Sc3MnGe3 (Pnma)

The starting structure is that of Sc3PtSi3 (Pnma), with Pt replaced by Mn, and Si replaced by Ge.

Method
VASP relaxed the atoms and the lattice in PBE, with PBE PAW potentials (Sc_sv, Mn_pv, Ge_d), a 520 eV cutoff, Gaussian smearing of 0.1 eV and 2×7×3 k-points along the computed cell's own vectors. The spins are collinear and spin–orbit coupling is left out, so no moment has an orbital part. An atom's moment is the part within a sphere round it, so the atoms' moments needn't add up to the cell's. In a test, such moments on V to Ni lay typically 0.2 to 0.4 μB from measured ordered moments. In a test, a search of spin orders like the one below ended with antiparallel spins for three in four known antiferromagnets, and with parallel ones for seven in eight ferromagnets.

Computing times, on virtual CPUs of a shared server
Method | k-points | Work | Runs | Total CPU time
PBE (VASP) | 2×7×3 | 1 cell of 28 atoms, relaxed | 6 | 11 h
A total includes any relaxation, mostly from another method's geometry, and further runs for band edges, spin states, other properties or references, whose cells and meshes can differ.

The PBE formation energy is against the pure elements, each relaxed by the same method, and has no fitted corrections. In a test on known compounds, such values lay typically 0.05 eV per atom from measured enthalpies, and over 0.18 in one case of ten. It doesn't show whether the crystal is stable against other compounds.

Results
Property | Method and value
Net spin moment of the 28-atom cell | PBE gives 0.00 μB
Formation energy | PBE gives −0.683 eV/atom
Volume | PBE gives 18.26 Å³ per atom

In PBE the state given has antiparallel spins that cancel, and no gap or one of under 0.1 eV. Its spins started with sizes of 4 μB on Mn. The crystal was first relaxed from a start with parallel spins, and two other patterns of signs were then tried at that geometry. The lower lay 18 meV per atom of Mn below the first state, so it was relaxed in its turn and is the one given. The first had parallel spins, with a net moment of 8.49 μB for this cell. An order that wasn't tried may lie lower. The relaxation kept the symmetry of the atoms and their starting spins. Any distortions of under 0.02 Å were then averaged out.

Structure
The crystal is orthorhombic (Pnma). Its 28-atom cell in JSON:
{"lattice_angstrom": [[12.0326, 0.0, 0.0], [0.0, 4.0049, 0.0], [0.0, 0.0, 10.6122]], "species": ["Sc", "Sc", "Sc", "Sc", "Sc", "Sc", "Sc", "Sc", "Sc", "Sc", "Sc", "Sc", "Mn", "Mn", "Mn", "Mn", "Ge", "Ge", "Ge", "Ge", "Ge", "Ge", "Ge", "Ge", "Ge", "Ge", "Ge", "Ge"], "fractional": [[0.0216, 0.75, 0.8762], [0.5216, 0.75, 0.6238], [0.9784, 0.25, 0.1238], [0.4784, 0.25, 0.3762], [0.6015, 0.75, 0.9247], [0.1015, 0.75, 0.5753], [0.3985, 0.25, 0.0753], [0.8985, 0.25, 0.4247], [0.7972, 0.75, 0.6593], [0.2972, 0.75, 0.8407], [0.2028, 0.25, 0.3407], [0.7028, 0.25, 0.1593], [0.6709, 0.75, 0.386], [0.1709, 0.75, 0.114], [0.3291, 0.25, 0.614], [0.8291, 0.25, 0.886], [0.8238, 0.75, 0.0149], [0.3238, 0.75, 0.4851], [0.1762, 0.25, 0.9851], [0.6762, 0.25, 0.5149], [0.8394, 0.75, 0.2591], [0.3394, 0.75, 0.2409], [0.1606, 0.25, 0.7409], [0.6606, 0.25, 0.7591], [0.5474, 0.75, 0.1881], [0.0474, 0.75, 0.3119], [0.4526, 0.25, 0.8119], [0.9526, 0.25, 0.6881]]}

Spin moments in μB, in the same order of atoms:
PBE: 0.04 0.04 −0.04 −0.04 0.04 0.04 −0.04 −0.04 0.00 0.00 0.00 0.00 2.64 2.64 −2.64 −2.64 0.04 0.04 −0.04 −0.04 −0.02 −0.02 0.02 0.02 −0.02 −0.02 0.02 0.02